Monoclinic MgCdZn3Te5 from first principles

The starting structure is that of ZnTe (F-43m), with 1/5 of the Zn replaced by Cd and 1/5 of the Zn replaced by Mg in one ordered arrangement.

How was it computed?
Our DFT code relaxed the cell in HSE06, with our DFT code's soft PAW datasets, plane waves to 420 eV, Gaussian smearing of 0.02 eV. That geometry also served for r2SCAN+rVV10+SOC (our DFT code). A copy was also relaxed with r2SCAN (our DFT code).

Computing times, on virtual CPUs of a shared Intel Xeon server
Method | k-points | One run
HSE06 (our DFT code) | 6×6×6 | 9.2 min on 12 CPUs
r2SCAN (our DFT code) | 6×6×6 | 5.1 min on 2 CPUs
r2SCAN-L (VASP) | 6×6×6 | not given
r2SCAN+rVV10+SOC (our DFT code) | 6×6×6 | 4.9 min on 6 CPUs
HISS+SOC (our DFT code) | 4×4×4 | 5.7 min on 16 CPUs
One run is the wall time to compute the 10-atom cell from scratch, at fixed geometry with those k-points, plus any analysis of its bands, orbitals and charges, which differs between methods.

What does the calculation predict?
Property | HSE06 | r2SCAN | r2SCAN+rVV10+SOC
Band gap (eV) | 2.15 | 1.80 | 1.48
Formation energy (eV/atom) | −0.689 | −0.652 | n/a
Volume per atom (Å³) | 31.13 | 30.83 | n/a
Harmonic-mean electron mass (m_e) | n/a | 0.127 | 0.119

In HSE06 the gap is direct. PBEsol in our DFT code disagrees on the formation energy, giving −0.471 eV/atom. The machine-learned potential PET-OMAD-S disagrees on the formation energy, giving −0.474 eV/atom.

What is known of its stability?
At 0 K, PBEsol in our DFT code finds no imaginary vibration at the zone centre.

Where are the atoms?
The crystal is monoclinic (Cm). Its primitive cell in fractional coordinates:
a, b, c = 4.437, 7.689, 9.993 Å; α, β, γ = 75.02°, 102.83°, 106.77°
Mg 0.3967 0.6958 0.0976
Zn 0.0054 0.5007 0.51
Zn 0.5942 0.2989 0.8894
Zn 0.7996 0.8977 0.7015
Cd 0.2041 0.105 0.3031
Te 0.9961 0.244 0.7482
Te 0.5973 0.0595 0.1351
Te 0.2023 0.8433 0.5612
Te 0.7904 0.6411 0.9396
Te 0.414 0.4638 0.3642